Relaxed structures: Si4Ge3C

In Si4Ge3C, one Si atom in 16 was replaced by Al, P or In. All runs used one cell of 32 atoms, in which the atoms and the lattice relaxed.

Al substituting for Si in Si4Ge3C (P-43m), 1 in 16, relaxed in PBE (VASP):
{"group": "R3m", "cell": {"a": 14.926, "c": 9.221}, "sites": [["Al", "3a", 0, 0, 0.2914], ["C", "3a", 0, 0, 0.517], ["C", "9b", 0.1668, 0.3336, 0.8315], ["Ge", "9b", 0.0831, 0.1663, 0.1602], ["Ge", "9b", 0.1681, 0.0841, 0.8351], ["Ge", "18c", 0.0002, 0.2492, 0.4982], ["Si", "9b", 0.0003, 0.5001, 0.2788], ["Si", "9b", 0.0933, 0.1866, 0.9058], ["Si", "9b", 0.1479, 0.0739, 0.5788], ["Si", "18c", 0.0927, 0.4077, 0.9053]]}

P substituting for Si in Si4Ge3C (P-43m), 1 in 16, relaxed in PBE (VASP):
{"group": "R3m", "cell": {"a": 14.856, "c": 9.382}, "sites": [["C", "3a", 0, 0, 0.5652], ["C", "9b", 0.1678, 0.3355, 0.8308], ["Ge", "9b", 0.0843, 0.1687, 0.1502], ["Ge", "9b", 0.1694, 0.0847, 0.8378], ["Ge", "18c", 0.0852, 0.4177, 0.1671], ["P", "3a", 0, 0, 0.2284], ["Si", "9b", 0.0001, 0.5, 0.2814], ["Si", "9b", 0.0947, 0.1895, 0.8998], ["Si", "9b", 0.1459, 0.073, 0.5858], ["Si", "18c", 0.0945, 0.4094, 0.9077]]}

In substituting for Si in Si4Ge3C (P-43m), 1 in 16, relaxed in PBE (VASP):
{"group": "R3m", "cell": {"a": 14.966, "c": 9.302}, "sites": [["C", "3a", 0, 0, 0.5316], ["C", "9b", 0.167, 0.334, 0.8291], ["Ge", "9b", 0.0889, 0.1778, 0.1545], ["Ge", "9b", 0.1687, 0.0844, 0.8371], ["Ge", "18c", 0.0005, 0.2487, 0.4985], ["In", "3a", 0, 0, 0.2844], ["Si", "9b", 0.0001, 0.5, 0.2787], ["Si", "9b", 0.094, 0.1879, 0.9029], ["Si", "9b", 0.1484, 0.0742, 0.5834], ["Si", "18c", 0.0915, 0.4059, 0.906]]}
